Computed properties of CoRuTa4 (P4/mmm)

This crystal was built from NiSi2 (Fm-3m) by replacing Ni by Co, then replacing 50% of the Co by Ru in an ordered pattern, then replacing Si by Ta.

How was it computed?
The DFT code relaxed the cell in PBEsol, with the DFT code's soft PAW datasets, plane waves to 420 eV, Gaussian smearing of 0.1 eV. That geometry also served for r2SCAN. A copy was also relaxed with the machine-learned potential SevenNet-0.

Computing times, on virtual CPUs of a shared Intel Xeon (Granite Rapids) server
Method | k-points | One run
PBEsol | 9×9×6 | 2.2 min on 2 CPUs
r2SCAN | 9×9×6 | 80 s on 2 CPUs
SevenNet-0 | n/a | under 1 s on 1 CPU
One run is the wall time to compute the 6-atom cell from scratch, at fixed geometry with those k-points, plus any analysis of its bands, orbitals and charges, which differs between methods.

A machine-learned potential finds that this structure, once disturbed, distorts and gains at least 7 meV per atom. The density of states is a broadened average over interpolated bands, and can be 20% or more from the value at the Fermi level itself. The spins were started parallel, and another order may lie lower.

Where are the atoms?
Tetragonal, P4/mmm (No. 123), with a = 4.222 Å, c = 6.025 Å
Ta 4i (0, 1/2, 0.257)
Ru 1a (0, 0, 0)
Co 1d (1/2, 1/2, 1/2)

What is known of its stability?
At 0 K, SevenNet-0 finds no imaginary vibration in a supercell of 48 atoms. In PBEsol it is unstable against its elements.

What does the calculation predict?
Property | PBEsol | SevenNet-0 | r2SCAN
Formation energy (eV/atom) | 0.280 | 0.098 | n/a
Spin moment per atom (μB) | 0.08 | n/a | 0.20
Volume per atom (Å³) | 17.90 | 18.41 | n/a
Bulk modulus (GPa) | n/a | 176 | n/a
Density of states at E_F (states/eV per atom) | 1.02 | n/a | 0.63

It has no band gap in PBEsol, and the states at the Fermi level are mainly Ta d and Co d.